Relaxed structures: TaNbMoRh

In TaNbMoRh, every Rh atom was replaced by Ni, Pd or Au. Each began in the structure of TaNbMoRh, and the atoms and the lattice relaxed within its symmetry.

TaNbMoRh (F-43m), relaxed in WC (Quantum ESPRESSO):
{"group": "F-43m", "cell": {"a": 6.354}, "sites": [["Mo", "4c", 0.25, 0.25, 0.25], ["Nb", "4b", 0, 0, 0.5], ["Rh", "4d", 0.25, 0.25, 0.75], ["Ta", "4a", 0, 0, 0]]}

TaNbMoRh (F-43m), relaxed in MS2 (GPAW):
{"group": "F-43m", "cell": {"a": 6.359}, "sites": [["Mo", "4c", 0.25, 0.25, 0.25], ["Nb", "4b", 0, 0, 0.5], ["Rh", "4d", 0.25, 0.25, 0.75], ["Ta", "4a", 0, 0, 0]]}

TaNbMoRh (F-43m), relaxed in mBEEF (VASP):
{"group": "F-43m", "cell": {"a": 6.334}, "sites": [["Mo", "4c", 0.25, 0.25, 0.25], ["Nb", "4b", 0, 0, 0.5], ["Rh", "4d", 0.25, 0.25, 0.75], ["Ta", "4a", 0, 0, 0]]}

TaNbMoNi (F-43m), relaxed in r2SCAN (our DFT code):
{"group": "F-43m", "cell": {"a": 6.296}, "sites": [["Mo", "4c", 0.25, 0.25, 0.25], ["Nb", "4b", 0, 0, 0.5], ["Ni", "4d", 0.25, 0.25, 0.75], ["Ta", "4a", 0, 0, 0]]}

TaNbMoNi (F-43m), relaxed in PBEsol (our DFT code):
{"group": "F-43m", "cell": {"a": 6.257}, "sites": [["Mo", "4c", 0.25, 0.25, 0.25], ["Nb", "4b", 0, 0, 0.5], ["Ni", "4d", 0.25, 0.25, 0.75], ["Ta", "4a", 0, 0, 0]]}

TaNbMoNi (F-43m), relaxed in WC (Quantum ESPRESSO):
{"group": "F-43m", "cell": {"a": 6.267}, "sites": [["Mo", "4c", 0.25, 0.25, 0.25], ["Nb", "4b", 0, 0, 0.5], ["Ni", "4d", 0.25, 0.25, 0.75], ["Ta", "4a", 0, 0, 0]]}

TaNbMoNi (F-43m), relaxed in MS2 (GPAW):
{"group": "F-43m", "cell": {"a": 6.267}, "sites": [["Mo", "4c", 0.25, 0.25, 0.25], ["Nb", "4b", 0, 0, 0.5], ["Ni", "4d", 0.25, 0.25, 0.75], ["Ta", "4a", 0, 0, 0]]}

TaNbMoNi (F-43m), relaxed in mBEEF (VASP):
{"group": "F-43m", "cell": {"a": 6.249}, "sites": [["Mo", "4c", 0.25, 0.25, 0.25], ["Nb", "4b", 0, 0, 0.5], ["Ni", "4d", 0.25, 0.25, 0.75], ["Ta", "4a", 0, 0, 0]]}

TaNbMoPd (F-43m), relaxed in PBEsol (our DFT code):
{"group": "F-43m", "cell": {"a": 6.388}, "sites": [["Mo", "4c", 0.25, 0.25, 0.25], ["Nb", "4b", 0, 0, 0.5], ["Pd", "4d", 0.25, 0.25, 0.75], ["Ta", "4a", 0, 0, 0]]}

TaNbMoPd (F-43m), relaxed in WC (Quantum ESPRESSO):
{"group": "F-43m", "cell": {"a": 6.401}, "sites": [["Mo", "4c", 0.25, 0.25, 0.25], ["Nb", "4b", 0, 0, 0.5], ["Pd", "4d", 0.25, 0.25, 0.75], ["Ta", "4a", 0, 0, 0]]}

TaNbMoPd (F-43m), relaxed in MS2 (GPAW):
{"group": "F-43m", "cell": {"a": 6.402}, "sites": [["Mo", "4c", 0.25, 0.25, 0.25], ["Nb", "4b", 0, 0, 0.5], ["Pd", "4d", 0.25, 0.25, 0.75], ["Ta", "4a", 0, 0, 0]]}

TaNbMoPd (F-43m), relaxed in mBEEF (VASP):
{"group": "F-43m", "cell": {"a": 6.381}, "sites": [["Mo", "4c", 0.25, 0.25, 0.25], ["Nb", "4b", 0, 0, 0.5], ["Pd", "4d", 0.25, 0.25, 0.75], ["Ta", "4a", 0, 0, 0]]}

TaNbMoAu (F-43m), unstable to distortion according to a learned potential, relaxed in PBEsol (our DFT code):
{"group": "F-43m", "cell": {"a": 6.464}, "sites": [["Au", "4d", 0.25, 0.25, 0.75], ["Mo", "4c", 0.25, 0.25, 0.25], ["Nb", "4b", 0, 0, 0.5], ["Ta", "4a", 0, 0, 0]]}

TaNbMoAu (F-43m), unstable to distortion according to a learned potential, relaxed in WC (Quantum ESPRESSO):
{"group": "F-43m", "cell": {"a": 6.476}, "sites": [["Au", "4d", 0.25, 0.25, 0.75], ["Mo", "4c", 0.25, 0.25, 0.25], ["Nb", "4b", 0, 0, 0.5], ["Ta", "4a", 0, 0, 0]]}

TaNbMoAu (F-43m), unstable to distortion according to a learned potential, relaxed in MS2 (GPAW):
{"group": "F-43m", "cell": {"a": 6.479}, "sites": [["Au", "4d", 0.25, 0.25, 0.75], ["Mo", "4c", 0.25, 0.25, 0.25], ["Nb", "4b", 0, 0, 0.5], ["Ta", "4a", 0, 0, 0]]}

TaNbMoAu (F-43m), unstable to distortion according to a learned potential, relaxed in mBEEF (VASP):
{"group": "F-43m", "cell": {"a": 6.45}, "sites": [["Au", "4d", 0.25, 0.25, 0.75], ["Mo", "4c", 0.25, 0.25, 0.25], ["Nb", "4b", 0, 0, 0.5], ["Ta", "4a", 0, 0, 0]]}

TaNbMoNi (F-43m), held on the lattice of TaNbMoRh, spin-polarized, relaxed in r2SCAN (our DFT code):
{"group": "F-43m", "cell": {"a": 6.382}, "sites": [["Mo", "4c", 0.25, 0.25, 0.25], ["Nb", "4b", 0, 0, 0.5], ["Ni", "4d", 0.25, 0.25, 0.75], ["Ta", "4a", 0, 0, 0]]}

TaNbMoNi (F-43m), held on the lattice of TaNbMoRh, spin-polarized, relaxed in PBEsol (our DFT code):
{"group": "F-43m", "cell": {"a": 6.341}, "sites": [["Mo", "4c", 0.25, 0.25, 0.25], ["Nb", "4b", 0, 0, 0.5], ["Ni", "4d", 0.25, 0.25, 0.75], ["Ta", "4a", 0, 0, 0]]}

TaNbMoNi (F-43m), held on the lattice of TaNbMoRh, spin-polarized, relaxed in WC (Quantum ESPRESSO):
{"group": "F-43m", "cell": {"a": 6.354}, "sites": [["Mo", "4c", 0.25, 0.25, 0.25], ["Nb", "4b", 0, 0, 0.5], ["Ni", "4d", 0.25, 0.25, 0.75], ["Ta", "4a", 0, 0, 0]]}

TaNbMoNi (F-43m), held on the lattice of TaNbMoRh, spin-polarized, relaxed in MS2 (GPAW):
{"group": "F-43m", "cell": {"a": 6.359}, "sites": [["Mo", "4c", 0.25, 0.25, 0.25], ["Nb", "4b", 0, 0, 0.5], ["Ni", "4d", 0.25, 0.25, 0.75], ["Ta", "4a", 0, 0, 0]]}
